Crystal record: TiPt2Se4Te2 (Cm)

This crystal was modelled from ZrPt2Se4Te2 (Cm; itself made from PtSe2 by substitution) by replacing Zr by Ti.

How was it computed?
The geometry is from r2SCAN+D3(BJ) (VASP, 450 eV cutoff) under symmetry constraints. Values from rev-vdW-DF2 (VASP) and BEEF-vdW (VASP) follow a separate relaxation.

Computing times, on virtual CPUs of a shared AMD EPYC server
Method | k-points | One run
r2SCAN+D3(BJ) (VASP) | 8×5×8 | 4.9 min on 2 CPUs
rev-vdW-DF2 (VASP) | 8×5×8 | 3 min on 2 CPUs
BEEF-vdW (VASP) | 8×5×8 | 4.3 min on 2 CPUs
One run is the wall time to compute the 9-atom cell from scratch, at fixed geometry with those k-points, plus any analysis of its bands, orbitals and charges, which differs between methods.

BEEF-vdW is a GGA with nonlocal correlation for dispersion forces, fitted with surface chemistry in mind. The density of states is a broadened average over interpolated bands, and can be 20% or more from the value at the Fermi level itself.

Where are the atoms?
data_TiPt2Se4Te2
_symmetry_space_group_name_H-M 'Cm'
_symmetry_Int_Tables_number 8
_cell_length_a 18.982
_cell_length_b 3.75
_cell_length_c 5.864
_cell_angle_alpha 90
_cell_angle_beta 90.37
_cell_angle_gamma 90
loop_
_atom_site_label
_atom_site_fract_x
_atom_site_fract_y
_atom_site_fract_z
Se1 0.4489 0 0.7826
Se2 0.555 0 0.2502
Se3 0.7776 0 0.7849
Se4 0.1132 0 0.701
Ti1 0.6483 0 0.9644
Te1 0.8959 0 0.2582
Te2 0.2168 0 0.2503
Pt1 0.0095 0 0.9953
Pt2 0.3349 0 0.013

What does the calculation predict?
Formation energy (eV/atom): r2SCAN+D3(BJ) gives −0.644, rev-vdW-DF2 gives −0.555, BEEF-vdW gives −0.526
Volume per atom (Å³): r2SCAN+D3(BJ) gives 23.19, rev-vdW-DF2 gives 23.05, BEEF-vdW gives 25.43
Density of states at E_F (states/eV per atom): r2SCAN+D3(BJ) gives 0.21, rev-vdW-DF2 gives 0.31, BEEF-vdW gives 0.29

It has no band gap in r2SCAN+D3(BJ), and the states at the Fermi level are mainly Pt d, Se p and Ti d.